Relaxed structures: TiTaAg3Al3

One point defect at a time was put into TiTaAg3Al3: Al-on-Ti antisite; Ta-on-Ag antisite (next to 4 Ag, 6 Al, 2 Ta and 2 Ti). The perfect cell has 32 atoms. Its lattice was held, and the atoms relaxed.

TiTaAg3Al3 (Pmm2), relaxed in PBEsol:
{"group": "Pmm2", "cell": {"a": 4.52, "b": 4.529, "c": 6.325}, "sites": [["Ag", "1a", 0, 0, 0.5095], ["Ag", "1b", 0, 0.5, 0.2552], ["Ag", "1d", 0.5, 0.5, 0.9891], ["Al", "1b", 0, 0.5, 0.75], ["Al", "1c", 0.5, 0, 0.2451], ["Al", "1c", 0.5, 0, 0.7541], ["Ta", "1a", 0, 0, 0.0035], ["Ti", "1d", 0.5, 0.5, 0.4935]]}

A neutral Al-on-Ti antisite in TiTaAg3Al3 (Pmm2), 32-atom cell, relaxed in PBEsol:
32
Lattice="6.3245 4.5196 4.5288 -6.3245 -4.5196 4.5288 6.3245 -4.5196 4.5288" pbc="T T T"
Ag 0.181 -2.26 2.264
Ti 2.992 -2.26 2.264
Al 1.663 0.233 2.264
Al -1.498 -2.26 4.344
Al 4.709 -2.26 4.429
Ag 3.107 -4.491 4.549
Ag 3.107 -0.028 4.549
Ta 6.335 -4.447 4.575
Al 1.492 -2.26 4.632
Ta 6.335 -0.073 4.575
Al 4.826 2.26 4.714
Ag 0.14 -6.779 6.793
Ti 2.978 -6.779 6.793
Ag -1.617 -4.635 6.793
Ag 4.681 -4.647 6.793
Al 1.53 -4.398 6.793
Al -2.73 -2.26 6.793
Ag -0.073 -2.26 6.793
Ti 3.259 -2.26 6.793
Ag 6.174 -2.26 6.793
Al 7.987 -0.233 6.793
Al 1.53 -0.121 6.793
Ag 4.681 0.128 6.793
Al 7.971 -2.26 8.863
Ag 3.107 -4.491 9.038
Ta 6.335 -4.447 9.011
Al 1.492 -2.26 8.954
Ta 6.335 -0.073 9.011
Ag 3.107 -0.028 9.038
Al 4.709 -2.26 9.157
Al 1.646 -6.779 9.252
Ag 4.707 -4.404 11.322

A neutral Ta-on-Ag antisite (next to 4 Ag, 6 Al, 2 Ta and 2 Ti) in TiTaAg3Al3 (Pmm2), 32-atom cell, relaxed in PBEsol:
32
Lattice="6.3245 4.5196 4.5288 -6.3245 -4.5196 4.5288 6.3245 -4.5196 4.5288" pbc="T T T"
Ti -3.085 -2.232 2.264
Ag 0.067 -2.231 2.264
Al 1.713 0 2.264
Al 1.557 -2.234 4.55
Al 4.765 -2.204 4.452
Al 4.765 2.204 4.452
Ag 3.092 -4.52 4.566
Ta 6.27 -4.52 4.55
Al -1.559 -2.316 4.606
Ag 3.072 0 4.569
Ta 6.337 0 4.582
Ta -1.545 -4.52 6.793
Al 1.452 -4.52 6.793
Ag 4.721 -4.52 6.793
Ti 3.239 -2.288 6.793
Ag 6.391 -2.289 6.793
Ag 0.112 -2.19 6.793
Ti 9.467 -2.192 6.793
Al 1.597 0 6.793
Ag 4.7 0 6.793
Al 7.898 0 6.793
Ti 9.467 2.192 6.793
Al 1.557 -6.805 9.037
Ag 3.092 -4.52 9.021
Ta 6.27 -4.52 9.036
Al 1.557 -2.234 9.037
Ag 3.072 0 9.018
Ta 6.337 0 9.004
Al 7.882 -2.286 9.078
Al 4.765 -2.204 9.134
Ag 4.704 -4.52 11.322
Ag 6.436 -2.329 11.322
